Relaxed structures: In3Sn

In In3Sn, every Sn atom was replaced by Ga or Ge. Each began in the structure of In3Sn, and the atoms and the lattice relaxed within its symmetry.

In3Sn (I4/mmm), relaxed in LDA (VASP):
{"group": "I4/mmm", "cell": {"a": 4.628, "c": 9.336}, "sites": [["In", "2a", 0, 0, 0], ["In", "4d", 0, 0.5, 0.25], ["Sn", "2b", 0, 0, 0.5]]}

In3Sn (I4/mmm), relaxed in BEEF-vdW (VASP):
{"group": "I4/mmm", "cell": {"a": 4.865, "c": 9.694}, "sites": [["In", "2a", 0, 0, 0], ["In", "4d", 0, 0.5, 0.25], ["Sn", "2b", 0, 0, 0.5]]}

In3Sn (I4/mmm), relaxed in HSE06 (our DFT code) (doubtful: it relaxed to a cell whose proportions differ from the given one's by over 8%):
{"group": "I4/mmm", "cell": {"a": 4.905, "c": 8.969}, "sites": [["In", "2a", 0, 0, 0], ["In", "4d", 0, 0.5, 0.25], ["Sn", "2b", 0, 0, 0.5]]}

In3Sn (I4/mmm), relaxed in optB88-vdW (SIESTA):
{"group": "I4/mmm", "cell": {"a": 4.876, "c": 9.648}, "sites": [["In", "2a", 0, 0, 0], ["In", "4d", 0, 0.5, 0.25], ["Sn", "2b", 0, 0, 0.5]]}

In3Ga (I4/mmm), relaxed in r2SCAN (our DFT code):
{"group": "I4/mmm", "cell": {"a": 4.442, "c": 9.816}, "sites": [["Ga", "2b", 0, 0, 0.5], ["In", "2a", 0, 0, 0], ["In", "4d", 0, 0.5, 0.25]]}

In3Ga (I4/mmm), relaxed in PBEsol (our DFT code):
{"group": "I4/mmm", "cell": {"a": 4.41, "c": 9.727}, "sites": [["Ga", "2b", 0, 0, 0.5], ["In", "2a", 0, 0, 0], ["In", "4d", 0, 0.5, 0.25]]}

In3Ga (I4/mmm), relaxed in LDA (VASP):
{"group": "I4/mmm", "cell": {"a": 4.351, "c": 9.636}, "sites": [["Ga", "2b", 0, 0, 0.5], ["In", "2a", 0, 0, 0], ["In", "4d", 0, 0.5, 0.25]]}

In3Ga (I4/mmm), relaxed in BEEF-vdW (VASP):
{"group": "I4/mmm", "cell": {"a": 4.663, "c": 9.826}, "sites": [["Ga", "2b", 0, 0, 0.5], ["In", "2a", 0, 0, 0], ["In", "4d", 0, 0.5, 0.25]]}

In3Ga (I4/mmm), relaxed in optB88-vdW (SIESTA):
{"group": "I4/mmm", "cell": {"a": 4.609, "c": 9.999}, "sites": [["Ga", "2b", 0, 0, 0.5], ["In", "2a", 0, 0, 0], ["In", "4d", 0, 0.5, 0.25]]}

In3Ge (I4/mmm), unstable to distortion according to a learned potential, relaxed in PBEsol (our DFT code):
{"group": "I4/mmm", "cell": {"a": 4.547, "c": 9.139}, "sites": [["Ge", "2b", 0, 0, 0.5], ["In", "2a", 0, 0, 0], ["In", "4d", 0, 0.5, 0.25]]}

In3Ge (I4/mmm), unstable to distortion according to a learned potential, relaxed in LDA (VASP):
{"group": "I4/mmm", "cell": {"a": 4.501, "c": 9.048}, "sites": [["Ge", "2b", 0, 0, 0.5], ["In", "2a", 0, 0, 0], ["In", "4d", 0, 0.5, 0.25]]}

In3Ge (I4/mmm), unstable to distortion according to a learned potential, relaxed in BEEF-vdW (VASP):
{"group": "I4/mmm", "cell": {"a": 4.717, "c": 9.423}, "sites": [["Ge", "2b", 0, 0, 0.5], ["In", "2a", 0, 0, 0], ["In", "4d", 0, 0.5, 0.25]]}

In3Ge (I4/mmm), unstable to distortion according to a learned potential, relaxed in HSE06 (our DFT code) (doubtful: it relaxed to a cell whose proportions differ from the given one's by over 8%):
{"group": "I4/mmm", "cell": {"a": 4.773, "c": 8.661}, "sites": [["Ge", "2b", 0, 0, 0.5], ["In", "2a", 0, 0, 0], ["In", "4d", 0, 0.5, 0.25]]}

In3Ge (I4/mmm), unstable to distortion according to a learned potential, relaxed in optB88-vdW (SIESTA):
{"group": "I4/mmm", "cell": {"a": 4.722, "c": 9.398}, "sites": [["Ge", "2b", 0, 0, 0.5], ["In", "2a", 0, 0, 0], ["In", "4d", 0, 0.5, 0.25]]}

In3Ge (I4/mmm), held on the lattice of In3Sn, relaxed in r2SCAN (our DFT code):
{"group": "I4/mmm", "cell": {"a": 4.719, "c": 9.537}, "sites": [["Ge", "2b", 0, 0, 0.5], ["In", "2a", 0, 0, 0], ["In", "4d", 0, 0.5, 0.25]]}

In3Ge (I4/mmm), held on the lattice of In3Sn, relaxed in PBEsol (our DFT code):
{"group": "I4/mmm", "cell": {"a": 4.68, "c": 9.424}, "sites": [["Ge", "2b", 0, 0, 0.5], ["In", "2a", 0, 0, 0], ["In", "4d", 0, 0.5, 0.25]]}

In3Ge (I4/mmm), held on the lattice of In3Sn, relaxed in LDA (VASP):
{"group": "I4/mmm", "cell": {"a": 4.626, "c": 9.345}, "sites": [["Ge", "2b", 0, 0, 0.5], ["In", "2a", 0, 0, 0], ["In", "4d", 0, 0.5, 0.25]]}

In3Ge (I4/mmm), held on the lattice of In3Sn, relaxed in BEEF-vdW (VASP):
{"group": "I4/mmm", "cell": {"a": 4.863, "c": 9.701}, "sites": [["Ge", "2b", 0, 0, 0.5], ["In", "2a", 0, 0, 0], ["In", "4d", 0, 0.5, 0.25]]}

In3Ge (I4/mmm), held on the lattice of In3Sn, relaxed in HSE06 (our DFT code) (doubtful: it relaxed to a cell whose proportions differ from the given one's by over 8%):
{"group": "I4/mmm", "cell": {"a": 4.902, "c": 8.98}, "sites": [["Ge", "2b", 0, 0, 0.5], ["In", "2a", 0, 0, 0], ["In", "4d", 0, 0.5, 0.25]]}

In3Ge (I4/mmm), held on the lattice of In3Sn, relaxed in optB88-vdW (SIESTA):
{"group": "I4/mmm", "cell": {"a": 4.875, "c": 9.653}, "sites": [["Ge", "2b", 0, 0, 0.5], ["In", "2a", 0, 0, 0], ["In", "4d", 0, 0.5, 0.25]]}
